Relaxed structures: GeSb4Te7

One point defect at a time was put into GeSb4Te7: Cu interstitial; O interstitial. The perfect cell has 36 atoms. Its lattice was held, and the atoms relaxed.

A neutral Cu interstitial in GeSb4Te7 (P-3m1), 36-atom cell, relaxed in rev-vdW-DF2 (VASP):
{"group": "P31m", "cell": {"a": 7.456, "c": 23.651}, "sites": [["Cu", "1a", 0, 0, 0.5761], ["Ge", "1a", 0, 0, 0.476], ["Ge", "2b", "1/3", "2/3", 0.5033], ["Sb", "3c", 0, 0.3322, 0.3401], ["Sb", "3c", 0, 0.3337, 0.0863], ["Sb", "3c", 0, 0.6666, 0.6658], ["Sb", "3c", 0, 0.6671, 0.9202], ["Te", "1a", 0, 0, 0.0033], ["Te", "1a", 0, 0, 0.2681], ["Te", "1a", 0, 0, 0.7383], ["Te", "2b", "1/3", "2/3", 0.0034], ["Te", "2b", "1/3", "2/3", 0.2685], ["Te", "2b", "1/3", "2/3", 0.738], ["Te", "3c", 0, 0.3333, 0.8469], ["Te", "3c", 0, 0.3484, 0.5767], ["Te", "3c", 0, 0.6609, 0.427], ["Te", "3c", 0, 0.6669, 0.1595]]}

A neutral O interstitial in GeSb4Te7 (P-3m1), 36-atom cell, relaxed in rev-vdW-DF2 (VASP):
37
Lattice="0 7.4555 0 -6.4567 -3.7278 0 0 0 23.6513" pbc="T T T"
Te -4.219 -0.094 0.021
Te -6.335 3.696 0.021
Te -2.027 3.651 0.074
Sb -4.198 2.414 1.993
Sb -2.04 6.151 1.995
Sb -6.341 -1.313 2.051
Te -6.373 1.2 3.748
Te -2.077 1.186 3.747
Te -4.198 4.906 3.736
Te -4.306 -0.008 6.367
Te -6.455 3.724 6.367
Te -2.151 3.721 6.372
Sb -2.168 -1.24 8.096
Sb -4.321 2.486 8.096
Sb -0.017 2.487 8.088
Te -4.328 -2.478 10.096
Te -2.177 1.246 10.1
Te -0.021 4.98 10.1
Ge -4.346 0.025 11.779
Ge -0.049 0.008 11.779
Ge -2.209 3.751 11.773
Te -2.188 -1.22 13.462
Te -4.348 2.495 13.463
Te -0.07 2.518 13.455
Sb -4.422 -2.425 15.43
Sb -2.222 1.26 15.471
Sb -0.059 5.009 15.47
Te -2.288 3.799 17.118
Te -4.365 -0.005 17.207
Te -0.032 0.043 17.204
Te -0.386 2.707 19.706
O -5.175 -2.033 19.954
Te -4.177 2.325 19.962
Te -1.957 6.175 19.959
Sb -4.096 4.842 21.604
Sb -6.355 1.215 21.727
Sb -2.081 1.164 21.724
